Relaxed structures: MgY3O

In MgY3O, one O atom in 7 was replaced by B or C. All runs used one cell of 35 atoms, in which the atoms and the lattice relaxed.

MgY3O (C2/m), relaxed in r2SCAN:
{"group": "C2/m", "cell": {"a": 6.838, "b": 6.838, "c": 4.835, "beta": 90.01}, "sites": [["Mg", "2a", 0, 0, 0], ["O", "2d", 0, 0.5, 0.5], ["Y", "2b", 0, 0.5, 0], ["Y", "4f", 0.25, 0.25, 0.5]]}

MgY3O (C2/m), relaxed in PBEsol:
{"group": "C2/m", "cell": {"a": 6.757, "b": 6.758, "c": 4.779, "beta": 90.02}, "sites": [["Mg", "2a", 0, 0, 0], ["O", "2d", 0, 0.5, 0.5], ["Y", "2b", 0, 0.5, 0], ["Y", "4f", 0.25, 0.25, 0.5]]}

MgY3O (started in C2/m), relaxed in HSE06:
{"group": "R-3m", "cell": {"a": 6.832, "c": 8.367}, "sites": [["Mg", "3a", 0, 0, 0], ["O", "3b", 0, 0, 0.5], ["Y", "9e", 0, 0.5, 0]]}

B substituting for O in MgY3O (C2/m), 1 in 7, relaxed in r2SCAN:
35
Lattice="-4.8825 -4.8824 -4.8829 4.8845 -9.7675 0.0006 -9.7671 0.0006 4.8843" pbc="T T T"
Y -4.895 -12.21 -2.454
O -2.437 -7.391 -2.452
O -2.507 -12.219 -2.436
Y -0.036 -12.21 -2.439
Y -2.454 -9.78 -2.443
O -7.314 -7.328 -2.374
Y -4.882 -7.338 -2.43
Y 0.001 -7.325 -2.441
Y -7.335 -4.883 -2.427
Y -2.439 -4.92 -2.442
B -2.441 -2.441 -2.441
Y -7.325 -12.206 -0.035
Mg -9.777 -9.753 -0.01
Mg -4.871 -9.755 -0.012
Mg -0.012 -9.756 0.013
Y -12.194 -7.335 0.001
Y -7.321 -7.311 0.015
Y -2.444 -7.339 -0.013
Y 2.429 -7.315 0.001
Mg -9.753 -4.894 -0.011
Mg -4.894 -4.895 0.014
Mg 0.012 -4.896 0.012
Y -7.325 -2.441 0.001
Y -2.44 -2.443 0.037
Mg 0 0 0
Y -2.43 -9.766 2.429
Y -7.326 -9.729 2.445
Y -4.883 -7.311 2.432
O -2.452 -7.321 2.376
Y -7.311 -4.87 2.445
Y -2.441 -4.883 2.442
Y -9.729 -2.439 2.441
O -7.258 -2.431 2.438
O -7.328 -7.258 2.454
Y -4.87 -2.439 2.456

B substituting for O in MgY3O (C2/m), 1 in 7, relaxed in PBEsol:
35
Lattice="-4.8221 -4.8224 -4.8217 4.8213 -9.6442 0.0001 -9.6442 -0.0008 4.8225" pbc="T T T"
Y -4.837 -12.055 -2.425
O -2.474 -12.066 -2.408
Y -0.049 -12.056 -2.413
Y -2.426 -9.659 -2.409
O -2.409 -7.296 -2.421
Y -4.823 -7.246 -2.398
Y 0 -7.233 -2.411
Y -2.414 -4.87 -2.411
Y -7.245 -4.822 -2.398
B -2.411 -2.411 -2.411
O -7.223 -7.236 -2.348
Y -7.234 -12.058 -0.048
Mg -9.653 -9.635 -0.008
Mg -4.814 -9.636 -0.01
Mg -0.011 -9.636 0.009
Y -12.043 -7.246 0.002
Y -7.235 -7.22 0.015
Y -2.41 -7.248 -0.014
Y 2.398 -7.221 -0.001
Mg -9.634 -4.832 -0.008
Mg -4.831 -4.831 0.011
Mg 0.008 -4.832 0.009
Y -7.233 -2.412 0
Y -2.411 -2.409 0.049
Mg 0 0 0
O -2.422 -7.232 2.349
Y -7.231 -9.597 2.412
Y -2.4 -9.645 2.399
O -7.236 -7.171 2.422
Y -4.822 -7.221 2.399
Y -7.219 -4.809 2.41
Y -2.411 -4.822 2.411
Y -9.596 -2.411 2.414
O -7.17 -2.401 2.409
Y -4.808 -2.413 2.426

B substituting for O in MgY3O (C2/m), 1 in 7, relaxed in HSE06:
{"group": "R-3", "cell": {"a": 18.267, "c": 8.455}, "sites": [["B", "3b", 0, 0, 0.5], ["Mg", "3a", 0, 0, 0], ["Mg", "18f", 0.0479, 0.8086, 0.6675], ["O", "18f", 0.049, 0.8075, 0.1618], ["Y", "9e", 0, 0.5, 0], ["Y", "18f", 0.0238, 0.4045, 0.3354], ["Y", "18f", 0.0243, 0.9036, 0.3311], ["Y", "18f", 0.0714, 0.2152, 0.0003]]}

C substituting for O in MgY3O (C2/m), 1 in 7, relaxed in r2SCAN:
{"group": "R-3", "cell": {"a": 18.187, "c": 8.419}, "sites": [["C", "3b", 0, 0, 0.5], ["Mg", "3a", 0, 0, 0], ["Mg", "18f", 0.0479, 0.8086, 0.6674], ["O", "18f", 0.0483, 0.8086, 0.1641], ["Y", "9e", 0, 0.5, 0], ["Y", "18f", 0.0239, 0.9051, 0.3337], ["Y", "18f", 0.0241, 0.4048, 0.3341], ["Y", "18f", 0.0714, 0.2145, 0.0001]]}

C substituting for O in MgY3O (C2/m), 1 in 7, relaxed in PBEsol:
35
Lattice="-4.8022 -4.8018 -4.8019 4.8007 -9.6026 0.0004 -9.6029 -0.0009 4.8013" pbc="T T T"
Y -4.811 -12.003 -2.404
O -2.432 -12.011 -2.4
Y -0.002 -12.004 -2.401
Y -2.405 -9.612 -2.4
O -7.196 -7.204 -2.371
Y -4.802 -7.206 -2.398
O -2.401 -7.232 -2.408
Y -0.001 -7.202 -2.401
Y -7.206 -4.803 -2.397
Y -2.401 -4.802 -2.402
C -2.401 -2.401 -2.401
Y -7.204 -12.004 0
Mg -9.615 -9.592 -0.011
Mg -4.791 -9.592 -0.012
Mg -0.013 -9.592 0.011
Y -12.001 -7.207 -0.001
Y -7.204 -7.2 0.008
Y -2.401 -7.205 -0.008
Y 2.396 -7.199 0.001
Mg -9.592 -4.813 -0.011
Mg -4.813 -4.813 0.012
Mg 0.011 -4.813 0.011
Y -7.203 -2.401 0
Y -2.401 -2.402 0
Mg 0 0 0
Y -7.203 -9.603 2.402
Y -2.398 -9.603 2.397
O -7.204 -7.173 2.408
Y -4.803 -7.199 2.398
O -2.408 -7.201 2.371
Y -7.199 -4.794 2.4
Y -2.401 -4.802 2.401
Y -9.603 -2.401 2.4
O -7.173 -2.394 2.399
Y -4.793 -2.402 2.404

C substituting for O in MgY3O (C2/m), 1 in 7, relaxed in HSE06:
{"group": "R-3", "cell": {"a": 18.173, "c": 8.412}, "sites": [["C", "3b", 0, 0, 0.5], ["Mg", "3a", 0, 0, 0], ["Mg", "18f", 0.0479, 0.2394, 0.6675], ["O", "18f", 0.0483, 0.2397, 0.1642], ["Y", "9e", 0, 0.5, 0], ["Y", "18f", 0.0239, 0.1187, 0.3339], ["Y", "18f", 0.0241, 0.6192, 0.334], ["Y", "18f", 0.0713, 0.8569, 0.0001]]}
